Relaxed structures: Pt8Au

One point defect at a time was put into Pt8Au: Au-on-Pt antisite (next to 2 Au and 10 Pt); Pt vacancy (next to 1 Au and 11 Pt); Au-on-Pt antisite (next to 1 Au and 11 Pt). The perfect cell has 27 atoms. Its lattice was held, and the atoms relaxed.

A neutral Au-on-Pt antisite (next to 2 Au and 10 Pt) in Pt8Au (I4/mmm), 27-atom cell, relaxed in r2SCAN:
{"group": "Fmm2", "cell": {"a": 11.875, "b": 11.883, "c": 11.875}, "sites": [["Au", "4a", 0, 0, 0.0005], ["Au", "4a", 0, 0, 0.3333], ["Au", "8c", 0, 0.1663, 0.4998], ["Pt", "4a", 0, 0, 0.6676], ["Pt", "8c", 0, 0.1671, 0.832], ["Pt", "8c", 0, 0.1672, 0.1676], ["Pt", "8d", 0.1667, 0, 0.8328], ["Pt", "8d", 0.1678, 0, 0.167], ["Pt", "8d", 0.1698, 0, 0.5004], ["Pt", "16e", 0.1669, 0.1667, 0.667], ["Pt", "16e", 0.1677, 0.1669, 0.0002], ["Pt", "16e", 0.1684, 0.167, 0.3327]]}

A neutral Au-on-Pt antisite (next to 2 Au and 10 Pt) in Pt8Au (I4/mmm), 27-atom cell, relaxed in PBEsol:
{"group": "Fmm2", "cell": {"a": 11.803, "b": 11.81, "c": 11.81}, "sites": [["Au", "4a", 0, 0, 0.0004], ["Au", "4a", 0, 0, 0.3333], ["Au", "8d", 0.1665, 0, 0.4999], ["Pt", "4a", 0, 0, 0.6677], ["Pt", "8c", 0, 0.167, 0.8328], ["Pt", "8c", 0, 0.1676, 0.1669], ["Pt", "8c", 0, 0.1695, 0.5005], ["Pt", "8d", 0.167, 0, 0.8319], ["Pt", "8d", 0.1673, 0, 0.1675], ["Pt", "16e", 0.1667, 0.167, 0.667], ["Pt", "16e", 0.1669, 0.1678, 0.0002], ["Pt", "16e", 0.1671, 0.1682, 0.3327]]}

A neutral Pt vacancy (next to 1 Au and 11 Pt) in Pt8Au (I4/mmm), 27-atom cell, relaxed in r2SCAN:
{"group": "Imm2", "cell": {"a": 8.397, "b": 11.883, "c": 8.397}, "sites": [["Au", "2a", 0, 0, 0.0117], ["Au", "4d", 0, 0.3352, 0.9984], ["Pt", "2a", 0, 0, 0.6582], ["Pt", "4c", 0.1674, 0.5, 0.5016], ["Pt", "4c", 0.1704, 0.5, 0.1674], ["Pt", "4c", 0.1802, 0.5, 0.8309], ["Pt", "4d", 0, 0.3333, 0.3346], ["Pt", "4d", 0, 0.334, 0.6658], ["Pt", "8e", 0.1611, 0.1629, 0.4959], ["Pt", "8e", 0.1648, 0.1659, 0.1715], ["Pt", "8e", 0.1673, 0.1666, 0.8323]]}

A neutral Pt vacancy (next to 1 Au and 11 Pt) in Pt8Au (I4/mmm), 27-atom cell, relaxed in PBEsol:
{"group": "Imm2", "cell": {"a": 8.351, "b": 11.803, "c": 8.351}, "sites": [["Au", "2a", 0, 0, 0.989], ["Au", "4d", 0, 0.3347, 0.0013], ["Pt", "2a", 0, 0, 0.3414], ["Pt", "4c", 0.1672, 0.5, 0.4984], ["Pt", "4c", 0.1701, 0.5, 0.8328], ["Pt", "4c", 0.1785, 0.5, 0.169], ["Pt", "4d", 0, 0.3331, 0.6654], ["Pt", "4d", 0, 0.3338, 0.3342], ["Pt", "8e", 0.1615, 0.1631, 0.5039], ["Pt", "8e", 0.1653, 0.1657, 0.8288], ["Pt", "8e", 0.1674, 0.1665, 0.1678]]}

A neutral Au-on-Pt antisite (next to 1 Au and 11 Pt) in Pt8Au (I4/mmm), 27-atom cell, relaxed in r2SCAN:
{"group": "Imm2", "cell": {"a": 8.397, "b": 11.883, "c": 8.397}, "sites": [["Au", "2a", 0, 0, 0.0004], ["Au", "2a", 0, 0, 0.3333], ["Au", "4d", 0, 0.3336, 0.9999], ["Pt", "2a", 0, 0, 0.6669], ["Pt", "4c", 0.166, 0.5, 0.5003], ["Pt", "4c", 0.167, 0.5, 0.8317], ["Pt", "4c", 0.1686, 0.5, 0.1678], ["Pt", "4d", 0, 0.3333, 0.3343], ["Pt", "4d", 0, 0.3335, 0.6657], ["Pt", "8e", 0.1661, 0.1673, 0.5004], ["Pt", "8e", 0.1678, 0.1665, 0.8321], ["Pt", "8e", 0.1688, 0.1678, 0.1675]]}

A neutral Au-on-Pt antisite (next to 1 Au and 11 Pt) in Pt8Au (I4/mmm), 27-atom cell, relaxed in PBEsol:
{"group": "Imm2", "cell": {"a": 8.351, "b": 11.803, "c": 8.351}, "sites": [["Au", "2a", 0, 0, 0.6667], ["Au", "2a", 0, 0, 0.9998], ["Au", "4d", 0, 0.3335, 0.0001], ["Pt", "2a", 0, 0, 0.3332], ["Pt", "4c", 0.1659, 0.5, 0.4997], ["Pt", "4c", 0.1669, 0.5, 0.1683], ["Pt", "4c", 0.1685, 0.5, 0.8322], ["Pt", "4d", 0, 0.3332, 0.6656], ["Pt", "4d", 0, 0.3334, 0.3343], ["Pt", "8e", 0.1661, 0.1672, 0.4996], ["Pt", "8e", 0.1679, 0.1665, 0.1679], ["Pt", "8e", 0.1688, 0.1677, 0.8325]]}
